Relaxed structures: In2GaAlN4

Hydrostatic pressure was applied to In2GaAlN4. The atoms and the lattice relaxed at each pressure.

In2GaAlN4 (P3m1), at 3 GPa, relaxed in PBE (VASP):
{"group": "P3m1", "cell": {"a": 3.343, "c": 11.001}, "sites": [["Al", "1a", 0, 0, 0.2524], ["Ga", "1a", 0, 0, 0.7522], ["In", "1c", "2/3", "1/3", 0.0048], ["In", "1c", "2/3", "1/3", 0.4994], ["N", "1a", 0, 0, 0.422], ["N", "1a", 0, 0, 0.9278], ["N", "1c", "2/3", "1/3", 0.2039], ["N", "1c", "2/3", "1/3", 0.6975]]}

In2GaAlN4 (P3m1), at 6 GPa, relaxed in PBE (VASP):
{"group": "P3m1", "cell": {"a": 3.321, "c": 10.946}, "sites": [["Al", "1a", 0, 0, 0.2523], ["Ga", "1a", 0, 0, 0.7521], ["In", "1c", "2/3", "1/3", 0.0051], ["In", "1c", "2/3", "1/3", 0.4997], ["N", "1a", 0, 0, 0.4218], ["N", "1a", 0, 0, 0.9276], ["N", "1c", "2/3", "1/3", 0.2039], ["N", "1c", "2/3", "1/3", 0.6976]]}

In2GaAlN4 (P3m1), at 9 GPa, relaxed in PBE (VASP):
{"group": "P3m1", "cell": {"a": 3.301, "c": 10.895}, "sites": [["Al", "1a", 0, 0, 0.2521], ["Ga", "1a", 0, 0, 0.752], ["In", "1c", "2/3", "1/3", 0.0054], ["In", "1c", "2/3", "1/3", 0.5001], ["N", "1a", 0, 0, 0.4216], ["N", "1a", 0, 0, 0.9273], ["N", "1c", "2/3", "1/3", 0.2039], ["N", "1c", "2/3", "1/3", 0.6976]]}

In2GaAlN4 (P3m1), at 12 GPa, relaxed in PBE (VASP):
{"group": "P3m1", "cell": {"a": 3.281, "c": 10.848}, "sites": [["Al", "1a", 0, 0, 0.252], ["Ga", "1a", 0, 0, 0.7519], ["In", "1c", "2/3", "1/3", 0.0057], ["In", "1c", "2/3", "1/3", 0.5004], ["N", "1a", 0, 0, 0.4214], ["N", "1a", 0, 0, 0.9271], ["N", "1c", "2/3", "1/3", 0.204], ["N", "1c", "2/3", "1/3", 0.6976]]}
